Relaxed structures: Sr3In7Ga4

In Sr3In7Ga4, one In atom in 14 (5-fold site) was replaced by Cd or Hg. All runs used one cell of 28 atoms, in which the atoms and the lattice relaxed.

Sr3In7Ga4 (P-1), relaxed in r2SCAN:
{"group": "P-1", "cell": {"a": 4.619, "b": 9.061, "c": 9.52, "alpha": 71.4, "beta": 76.05, "gamma": 75.28}, "sites": [["Ga", "2i", 0.1376, 0.5897, 0.1352], ["Ga", "2i", 0.345, 0.0357, 0.2736], ["In", "1g", 0, 0.5, 0.5], ["In", "2i", 0.1633, 0.1061, 0.568], ["In", "2i", 0.3248, 0.3101, 0.0404], ["In", "2i", 0.4996, 0.7149, 0.2862], ["Sr", "1a", 0, 0, 0], ["Sr", "2i", 0.3153, 0.6784, 0.6903]]}

Sr3In7Ga4 (P-1), relaxed in PBEsol:
{"group": "P-1", "cell": {"a": 4.578, "b": 8.999, "c": 9.382, "alpha": 71.71, "beta": 75.92, "gamma": 75.34}, "sites": [["Ga", "2i", 0.1337, 0.5903, 0.1414], ["Ga", "2i", 0.3434, 0.0411, 0.271], ["In", "1g", 0, 0.5, 0.5], ["In", "2i", 0.1632, 0.1057, 0.5689], ["In", "2i", 0.325, 0.3139, 0.0372], ["In", "2i", 0.4968, 0.7175, 0.2895], ["Sr", "1a", 0, 0, 0], ["Sr", "2i", 0.3154, 0.6776, 0.6911]]}

Cd substituting for In (5-fold site) in Sr3In7Ga4 (P-1), 1 in 14, relaxed in r2SCAN:
28
Lattice="-8.758 2.3102 -0.057 0.0036 9.2547 -0.0058 -2.4758 -2.3093 -8.834" pbc="T T T"
In -8.405 2.317 -8.529
In -8.409 6.936 -8.54
Ga -5.725 6.941 -7.658
Ga -5.725 2.324 -7.648
Ga -10.244 2.317 -6.481
Ga -10.247 6.942 -6.482
In -4.267 4.63 -6.361
In -4.267 0 -6.313
Sr -7.667 -0.001 -6.135
Sr -7.66 4.628 -6.147
In -2.356 2.318 -5.028
In -2.339 6.95 -5.032
In -5.61 6.938 -4.463
In -5.617 2.319 -4.446
In -8.893 2.298 -3.863
In -8.904 6.946 -3.873
Sr -3.573 4.644 -2.746
Sr -3.568 9.239 -2.727
In -6.974 4.649 -2.578
In -6.982 9.234 -2.59
Ga -0.991 2.309 -2.427
Ga -1.012 6.942 -2.394
Ga -5.493 2.312 -1.246
Ga -5.453 6.934 -1.232
In -2.813 2.319 -0.36
Cd -2.796 6.938 -0.352
Sr -8.758 2.309 -0.06
Sr -8.756 6.938 -0.067

Cd substituting for In (5-fold site) in Sr3In7Ga4 (P-1), 1 in 14, relaxed in PBEsol:
28
Lattice="-8.7097 2.2919 -0.0214 0.0056 9.1891 -0.0058 -2.4279 -2.2934 -8.6825" pbc="T T T"
In -8.319 2.296 -8.392
In -8.319 6.89 -8.402
Ga -5.656 2.31 -7.472
Ga -5.654 6.885 -7.481
Ga -10.123 2.298 -6.351
Ga -10.127 6.89 -6.355
In -4.19 -0.002 -6.157
In -4.19 4.599 -6.199
Sr -7.593 -0.002 -6.021
Sr -7.585 4.595 -6.035
In -2.302 6.899 -4.95
In -2.319 2.301 -4.949
In -5.567 2.3 -4.356
In -5.565 6.89 -4.361
In -8.827 2.28 -3.753
In -8.841 6.895 -3.764
Sr -3.547 4.608 -2.678
Sr -3.54 9.175 -2.66
In -6.96 9.165 -2.553
In -6.951 4.614 -2.548
Ga -1.012 2.294 -2.364
Ga -1.037 6.892 -2.328
Ga -5.471 2.296 -1.255
Ga -5.419 6.885 -1.225
In -2.811 2.301 -0.312
Cd -2.788 6.886 -0.3
Sr -0.002 0 -0.001
Sr -8.707 6.886 -0.029

Cd substituting for In (5-fold site) in Sr3In7Ga4 (P-1), 1 in 14, relaxed in HSE06:
28
Lattice="-8.7834 2.3176 -0.0572 0.0037 9.2846 -0.0054 -2.4829 -2.3172 -8.8942" pbc="T T T"
In -8.419 2.323 -8.589
In -8.423 6.959 -8.6
Ga -5.739 2.327 -7.68
Ga -5.739 6.965 -7.688
Ga -10.269 2.324 -6.532
Ga -10.272 6.964 -6.531
In -4.279 0 -6.356
In -4.278 4.647 -6.397
Sr -7.694 -0.002 -6.178
Sr -7.686 4.643 -6.193
In -2.365 2.325 -5.061
In -2.35 6.972 -5.063
In -5.631 2.327 -4.479
In -5.629 6.96 -4.488
In -8.916 2.305 -3.892
In -8.928 6.968 -3.903
Sr -3.581 4.658 -2.764
Sr -3.574 9.271 -2.745
In -6.995 4.662 -2.597
In -7.001 9.262 -2.61
Ga -0.999 2.317 -2.438
Ga -1.016 6.963 -2.406
Ga -5.516 2.32 -1.274
Ga -5.472 6.957 -1.255
In -2.834 2.326 -0.362
Cd -2.812 6.96 -0.348
Sr -8.783 2.318 -0.059
Sr -8.779 6.958 -0.066

Hg substituting for In (5-fold site) in Sr3In7Ga4 (P-1), 1 in 14, relaxed in r2SCAN:
28
Lattice="-8.8001 2.3163 -0.0312 0.005 9.2847 -0.0036 -2.462 -2.3191 -8.761" pbc="T T T"
In -8.47 2.314 -8.467
In -8.465 6.967 -8.472
Ga -5.766 2.345 -7.602
Ga -5.761 6.942 -7.601
Ga -10.265 2.318 -6.399
Ga -10.27 6.959 -6.397
In -4.261 4.645 -6.266
In -4.254 -0.004 -6.214
Sr -7.676 0 -6.086
Sr -7.668 4.641 -6.11
In -2.348 2.323 -4.98
In -2.339 6.968 -4.995
In -5.619 2.325 -4.403
In -5.632 6.958 -4.394
In -8.924 2.315 -3.808
In -8.935 6.959 -3.812
Sr -3.58 4.668 -2.677
Sr -3.573 9.256 -2.662
In -7.011 4.648 -2.579
In -7.007 9.275 -2.583
Ga -1 2.32 -2.394
Ga -1.001 6.966 -2.396
Ga -5.488 2.321 -1.218
Ga -5.452 6.957 -1.16
Hg -2.751 6.958 -0.352
In -2.799 2.321 -0.312
Sr -0.012 4.655 -0.008
Sr -0.008 9.272 -0.006

Hg substituting for In (5-fold site) in Sr3In7Ga4 (P-1), 1 in 14, relaxed in PBEsol:
28
Lattice="-8.741 2.2977 0.0016 0.0079 9.2213 -0.0052 -2.4139 -2.3026 -8.6208" pbc="T T T"
In -8.373 2.296 -8.334
In -8.368 6.921 -8.339
Ga -5.689 2.33 -7.441
Ga -5.682 6.892 -7.438
Ga -10.145 2.301 -6.279
Ga -10.145 6.909 -6.277
In -4.187 -0.004 -6.077
In -4.188 4.613 -6.12
Sr -7.6 -0.002 -5.979
Sr -7.589 4.608 -6.003
In -2.313 2.307 -4.909
In -2.302 6.922 -4.921
In -5.569 2.307 -4.318
In -5.576 6.911 -4.307
In -8.845 2.294 -3.707
In -8.856 6.91 -3.71
Sr -3.546 4.632 -2.62
Sr -3.538 9.196 -2.606
In -6.97 4.617 -2.544
In -6.969 9.206 -2.545
Ga -1.011 2.303 -2.339
Ga -1.02 6.918 -2.334
Ga -5.46 2.303 -1.222
Ga -5.414 6.909 -1.161
In -2.791 2.304 -0.277
Hg -2.744 6.91 -0.303
Sr -0.007 4.619 -0.007
Sr -0.003 9.213 -0.006

Hg substituting for In (5-fold site) in Sr3In7Ga4 (P-1), 1 in 14, relaxed in HSE06:
28
Lattice="-8.8352 2.3274 -0.0265 0.0063 9.334 -0.0035 -2.4675 -2.3319 -8.7862" pbc="T T T"
In -8.503 2.324 -8.497
In -8.499 7.004 -8.503
Ga -5.791 2.356 -7.617
Ga -5.785 6.977 -7.614
Ga -10.298 2.328 -6.415
Ga -10.301 6.995 -6.412
In -4.272 4.669 -6.267
In -4.267 -0.003 -6.218
Sr -7.707 -0.001 -6.11
Sr -7.699 4.665 -6.134
In -2.356 2.334 -4.995
In -2.346 7.005 -5.007
In -5.642 2.337 -4.415
In -5.65 6.995 -4.405
In -8.954 2.324 -3.814
In -8.966 6.996 -3.817
Sr -3.59 4.689 -2.678
Sr -3.581 9.307 -2.662
In -7.037 4.675 -2.596
In -7.034 9.319 -2.6
Ga -1.006 2.333 -2.397
Ga -1.01 7.003 -2.394
Ga -5.506 2.333 -1.231
Ga -5.463 6.994 -1.168
In -2.809 2.332 -0.304
Hg -2.756 6.995 -0.335
Sr -0.009 4.676 -0.006
Sr -0.005 9.325 -0.004
